Relaxed structures: Pb4SSeTe2

In Pb4SSeTe2, every Pb atom was replaced by Ge or Sn. Each began in the structure of Pb4SSeTe2, and the atoms and the lattice relaxed within its symmetry.

Pb4SSeTe2 (R3m), relaxed in r2SCAN (our DFT code):
{"group": "R3m", "cell": {"a": 4.458, "c": 43.613}, "sites": [["Pb", "3a", 0, 0, 0.2575], ["Pb", "3a", 0, 0, 0.5007], ["Pb", "3a", 0, 0, 0.7439], ["Pb", "3a", 0, 0, 0.9976], ["S", "3a", 0, 0, 0.6275], ["Se", "3a", 0, 0, 0.3711], ["Te", "3a", 0, 0, 0.1225], ["Te", "3a", 0, 0, 0.8791]]}

Pb4SSeTe2 (R3m), relaxed in PBEsol (our DFT code):
{"group": "R3m", "cell": {"a": 4.398, "c": 43.048}, "sites": [["Pb", "3a", 0, 0, 0.0025], ["Pb", "3a", 0, 0, 0.2562], ["Pb", "3a", 0, 0, 0.4992], ["Pb", "3a", 0, 0, 0.7422], ["S", "3a", 0, 0, 0.3725], ["Se", "3a", 0, 0, 0.629], ["Te", "3a", 0, 0, 0.1208], ["Te", "3a", 0, 0, 0.8776]]}

Pb4SSeTe2 (R3m), relaxed in BLYP (VASP):
{"group": "R3m", "cell": {"a": 4.586, "c": 45.034}, "sites": [["Pb", "3a", 0, 0, 0.257], ["Pb", "3a", 0, 0, 0.5005], ["Pb", "3a", 0, 0, 0.744], ["Pb", "3a", 0, 0, 0.9976], ["S", "3a", 0, 0, 0.6276], ["Se", "3a", 0, 0, 0.3715], ["Te", "3a", 0, 0, 0.1228], ["Te", "3a", 0, 0, 0.879]]}

Pb4SSeTe2 (R3m), relaxed in r2SCAN+rVV10+SOC (our DFT code):
{"group": "R3m", "cell": {"a": 4.423, "c": 43.203}, "sites": [["Pb", "3a", 0, 0, 0.0025], ["Pb", "3a", 0, 0, 0.2563], ["Pb", "3a", 0, 0, 0.4994], ["Pb", "3a", 0, 0, 0.7424], ["S", "3a", 0, 0, 0.3723], ["Se", "3a", 0, 0, 0.6289], ["Te", "3a", 0, 0, 0.1207], ["Te", "3a", 0, 0, 0.8775]]}

Pb4SSeTe2 (R3m), relaxed in HSE03 (our DFT code):
{"group": "R3m", "cell": {"a": 4.449, "c": 43.626}, "sites": [["Pb", "3a", 0, 0, 0.0024], ["Pb", "3a", 0, 0, 0.256], ["Pb", "3a", 0, 0, 0.4994], ["Pb", "3a", 0, 0, 0.7427], ["S", "3a", 0, 0, 0.3725], ["Se", "3a", 0, 0, 0.6287], ["Te", "3a", 0, 0, 0.121], ["Te", "3a", 0, 0, 0.8774]]}

Ge4SSeTe2 (R3m), relaxed in r2SCAN (our DFT code):
{"group": "R3m", "cell": {"a": 4.023, "c": 43.012}, "sites": [["Ge", "3a", 0, 0, 0.2498], ["Ge", "3a", 0, 0, 0.4935], ["Ge", "3a", 0, 0, 0.7387], ["Ge", "3a", 0, 0, 0.9977], ["S", "3a", 0, 0, 0.3796], ["Se", "3a", 0, 0, 0.6344], ["Te", "3a", 0, 0, 0.125], ["Te", "3a", 0, 0, 0.8811]]}

Ge4SSeTe2 (R3m), relaxed in PBEsol (our DFT code) (doubtful: it relaxed to a cell whose proportions differ from the given one's by over 8%):
{"group": "R3m", "cell": {"a": 4.023, "c": 39.163}, "sites": [["Ge", "3a", 0, 0, 0.0027], ["Ge", "3a", 0, 0, 0.2563], ["Ge", "3a", 0, 0, 0.4989], ["Ge", "3a", 0, 0, 0.7416], ["S", "3a", 0, 0, 0.3726], ["Se", "3a", 0, 0, 0.6296], ["Te", "3a", 0, 0, 0.1204], ["Te", "3a", 0, 0, 0.8779]]}

Ge4SSeTe2 (R3m), relaxed in r2SCAN+rVV10+SOC (our DFT code):
{"group": "R3m", "cell": {"a": 4.015, "c": 41.822}, "sites": [["Ge", "3a", 0, 0, 0.0017], ["Ge", "3a", 0, 0, 0.2611], ["Ge", "3a", 0, 0, 0.5057], ["Ge", "3a", 0, 0, 0.7492], ["S", "3a", 0, 0, 0.6213], ["Se", "3a", 0, 0, 0.3662], ["Te", "3a", 0, 0, 0.1192], ["Te", "3a", 0, 0, 0.8756]]}

Ge4SSeTe2 (R3m), relaxed in HSE03 (our DFT code):
{"group": "R3m", "cell": {"a": 4.027, "c": 42.189}, "sites": [["Ge", "3a", 0, 0, 0.2505], ["Ge", "3a", 0, 0, 0.4943], ["Ge", "3a", 0, 0, 0.7389], ["Ge", "3a", 0, 0, 0.9981], ["S", "3a", 0, 0, 0.3789], ["Se", "3a", 0, 0, 0.6337], ["Te", "3a", 0, 0, 0.1248], ["Te", "3a", 0, 0, 0.8808]]}

Sn4SSeTe2 (R3m), relaxed in PBEsol (our DFT code):
{"group": "R3m", "cell": {"a": 4.295, "c": 41.8}, "sites": [["S", "3a", 0, 0, 0.6278], ["Se", "3a", 0, 0, 0.3707], ["Sn", "3a", 0, 0, 0.2582], ["Sn", "3a", 0, 0, 0.5008], ["Sn", "3a", 0, 0, 0.7434], ["Sn", "3a", 0, 0, 0.9971], ["Te", "3a", 0, 0, 0.1223], ["Te", "3a", 0, 0, 0.8798]]}

Sn4SSeTe2 (R3m), relaxed in BLYP (VASP):
{"group": "R3m", "cell": {"a": 4.452, "c": 47.841}, "sites": [["S", "3a", 0, 0, 0.3664], ["Se", "3a", 0, 0, 0.6229], ["Sn", "3a", 0, 0, 0.0072], ["Sn", "3a", 0, 0, 0.2603], ["Sn", "3a", 0, 0, 0.5046], ["Sn", "3a", 0, 0, 0.7486], ["Te", "3a", 0, 0, 0.1171], ["Te", "3a", 0, 0, 0.873]]}

Sn4SSeTe2 (R3m), relaxed in r2SCAN+rVV10+SOC (our DFT code):
{"group": "R3m", "cell": {"a": 4.315, "c": 42.644}, "sites": [["S", "3a", 0, 0, 0.6305], ["Se", "3a", 0, 0, 0.3733], ["Sn", "3a", 0, 0, 0.2556], ["Sn", "3a", 0, 0, 0.4985], ["Sn", "3a", 0, 0, 0.7417], ["Sn", "3a", 0, 0, 0.9954], ["Te", "3a", 0, 0, 0.1239], ["Te", "3a", 0, 0, 0.8811]]}

Sn4SSeTe2 (R3m), relaxed in HSE03 (our DFT code):
{"group": "R3m", "cell": {"a": 4.329, "c": 43.243}, "sites": [["S", "3a", 0, 0, 0.6309], ["Se", "3a", 0, 0, 0.3741], ["Sn", "3a", 0, 0, 0.2548], ["Sn", "3a", 0, 0, 0.498], ["Sn", "3a", 0, 0, 0.7415], ["Sn", "3a", 0, 0, 0.995], ["Te", "3a", 0, 0, 0.1245], ["Te", "3a", 0, 0, 0.8811]]}

Sn4SSeTe2 (R3m), held on the lattice of Pb4SSeTe2, relaxed in r2SCAN (our DFT code) (doubtful: two programs disagree under PBEsol):
{"group": "R3m", "cell": {"a": 4.458, "c": 43.618}, "sites": [["S", "3a", 0, 0, 0.3675], ["Se", "3a", 0, 0, 0.6245], ["Sn", "3a", 0, 0, 0.0062], ["Sn", "3a", 0, 0, 0.2596], ["Sn", "3a", 0, 0, 0.5033], ["Sn", "3a", 0, 0, 0.7465], ["Te", "3a", 0, 0, 0.1179], ["Te", "3a", 0, 0, 0.8745]]}

Sn4SSeTe2 (R3m), held on the lattice of Pb4SSeTe2, relaxed in PBEsol (our DFT code) (doubtful: two programs disagree under PBEsol):
{"group": "R3m", "cell": {"a": 4.397, "c": 43.071}, "sites": [["S", "3a", 0, 0, 0.3694], ["Se", "3a", 0, 0, 0.6264], ["Sn", "3a", 0, 0, 0.0049], ["Sn", "3a", 0, 0, 0.2585], ["Sn", "3a", 0, 0, 0.5017], ["Sn", "3a", 0, 0, 0.7445], ["Te", "3a", 0, 0, 0.1188], ["Te", "3a", 0, 0, 0.8758]]}

Sn4SSeTe2 (R3m), held on the lattice of Pb4SSeTe2, relaxed in BLYP (VASP):
{"group": "R3m", "cell": {"a": 4.586, "c": 45.024}, "sites": [["S", "3a", 0, 0, 0.6329], ["Se", "3a", 0, 0, 0.3762], ["Sn", "3a", 0, 0, 0.2526], ["Sn", "3a", 0, 0, 0.4963], ["Sn", "3a", 0, 0, 0.74], ["Sn", "3a", 0, 0, 0.9932], ["Te", "3a", 0, 0, 0.1264], ["Te", "3a", 0, 0, 0.8824]]}

Sn4SSeTe2 (R3m), held on the lattice of Pb4SSeTe2, relaxed in r2SCAN+rVV10+SOC (our DFT code):
{"group": "R3m", "cell": {"a": 4.423, "c": 43.238}, "sites": [["S", "3a", 0, 0, 0.368], ["Se", "3a", 0, 0, 0.6252], ["Sn", "3a", 0, 0, 0.0057], ["Sn", "3a", 0, 0, 0.2593], ["Sn", "3a", 0, 0, 0.5028], ["Sn", "3a", 0, 0, 0.7458], ["Te", "3a", 0, 0, 0.1182], ["Te", "3a", 0, 0, 0.875]]}

Sn4SSeTe2 (R3m), held on the lattice of Pb4SSeTe2, relaxed in HSE03 (our DFT code):
{"group": "R3m", "cell": {"a": 4.449, "c": 43.618}, "sites": [["S", "3a", 0, 0, 0.3679], ["Se", "3a", 0, 0, 0.6247], ["Sn", "3a", 0, 0, 0.0061], ["Sn", "3a", 0, 0, 0.2593], ["Sn", "3a", 0, 0, 0.503], ["Sn", "3a", 0, 0, 0.7464], ["Te", "3a", 0, 0, 0.1181], ["Te", "3a", 0, 0, 0.8745]]}
